Relaxed structures: KCrF3

In KCrF3, every Cr atom was replaced by Mg, Co, Ni or Sn. Each began in the structure of KCrF3, and the atoms and the lattice relaxed within its symmetry.

KNiF3 (Pm-3m), spin-polarized, not the ground state, relaxed in PBEsol (VASP):
{"group": "Pm-3m", "cell": {"a": 4.0}, "sites": [["F", "3d", 0, 0, 0.5], ["K", "1b", 0.5, 0.5, 0.5], ["Ni", "1a", 0, 0, 0]]}

KCoF3 (Pm-3m), held on the lattice of KCrF3, spin-polarized, relaxed in PBEsol (VASP):
{"group": "Pm-3m", "cell": {"a": 4.123}, "sites": [["Co", "1a", 0, 0, 0], ["F", "3d", 0, 0, 0.5], ["K", "1b", 0.5, 0.5, 0.5]]}
